Tetragonal La2RuNi3Si4 from first principles

The starting structure is a calculated one from the Alexandria database (agm004520247).

Our DFT code relaxed the cell in r2SCAN, with our DFT code's soft PAW datasets, plane waves to 500 eV, Gaussian smearing of 0.1 eV. A copy was also relaxed with PBEsol (our DFT code), the machine-learned potential MACE-MPA-0 and the hybrid HSE06 (our DFT code).

Computing times, on virtual CPUs of a shared AMD EPYC server
Method | k-points | One run
r2SCAN (our DFT code) | 7×7×3 | 37 s on 1 CPU
r2SCAN (VASP) | 7×7×3 | not given
PBEsol (our DFT code) | 7×7×3 | 26 s on 1 CPU
r2SCAN+rVV10 (our DFT code) | 7×7×3 | 22 s on 1 CPU
HSE06 (our DFT code) | 7×7×3 | 54 s on 4 CPUs
HISS (our DFT code) | 7×7×3 | 63 s on 4 CPUs
MACE-MPA-0 | n/a | under 1 s on 1 CPU
One run is the wall time to compute the 10-atom cell from scratch, at fixed geometry with those k-points, plus any analysis of its bands, orbitals and charges, which differs between methods.

The properties listed below are for a state with no moment on Ni. HSE06 tends to make a metal's bands too wide and its moments too large, so a GGA is often nearer to measurement. The density of states is a broadened average over interpolated bands, and can be 20% or more from the value at the Fermi level itself.

{"space_group": "P-4m2 (No. 115)", "abc_angstrom": [4.065, 4.065, 9.916], "angles": [90, 90, 90], "sites": [["Si", "1c", 0.5, 0.5, 0.5], ["Si", "1d", 0, 0, 0.5], ["Si", "2g", 0, 0.5, 0.1261], ["Ni", "1a", 0, 0, 0], ["Ni", "2g", 0, 0.5, 0.3798], ["Ru", "1b", 0.5, 0.5, 0], ["La", "2g", 0.5, 0, 0.2598]]}

Property | Method and value
Formation energy (eV/atom) | r2SCAN gives −0.816, PBEsol gives −0.846, MACE-MPA-0 gives −0.809, HSE06 gives −0.866
Bulk modulus (GPa) | PBEsol gives 142, MACE-MPA-0 gives 105, HSE06 gives 134
Density of states within 0.4 eV of E_F (states/eV per atom) | r2SCAN gives 0.45, PBEsol gives 0.50, HSE06 gives 0.33
Shear modulus (GPa) | PBEsol gives 81, MACE-MPA-0 gives 52, HSE06 gives 84

At 0 K, PBEsol finds no imaginary vibration at the zone centre.